Hexagonal BiSbAs2Cl2 from first principles

This crystal was modelled from BiTaAs2Cl2 (P-6m2; itself made from MoSe2 by substitution) by replacing Ta by Sb.

Method
We optimised the atoms and lattice with plane-wave PBE+D3(BJ) in GPAW, keeping the symmetry.

Computing times, on virtual CPUs of a shared server
Method | k-points | One run
PBE+D3(BJ) (GPAW) | 14×14×3 | 2.3 min on 2 CPUs
r2SCAN+rVV10 (VASP) | 14×14×3 | not given
One run is the wall time to compute the 6-atom cell from scratch, at fixed geometry with those k-points, plus any analysis of its bands, orbitals and charges, which differs between methods.

A machine-learned potential finds that this structure, once disturbed, distorts and gains at least 286 meV per atom. The density of states is a broadened average over interpolated bands, and can be 20% or more from the value at the Fermi level itself.

Properties
Formation energy (eV/atom): PBE+D3(BJ) gives 0.038
Volume per atom (Å³): PBE+D3(BJ) gives 23.46
Density of states at E_F (states/eV per atom): PBE+D3(BJ) gives 0.52

It has no band gap in PBE+D3(BJ).

Stability
In PBE+D3(BJ) it is unstable against its elements.

Structure
data_BiSbAs2Cl2
_symmetry_space_group_name_H-M 'P-6m2'
_symmetry_Int_Tables_number 187
_cell_length_a 3.364
_cell_length_b 3.364
_cell_length_c 14.364
_cell_angle_alpha 90
_cell_angle_beta 90
_cell_angle_gamma 120
loop_
_atom_site_label
_atom_site_fract_x
_atom_site_fract_y
_atom_site_fract_z
Cl1 0.6667 0.3333 0.1472
As1 0.3333 0.6667 0.337
Sb1 0.3333 0.6667 0
Bi1 0.6667 0.3333 0.5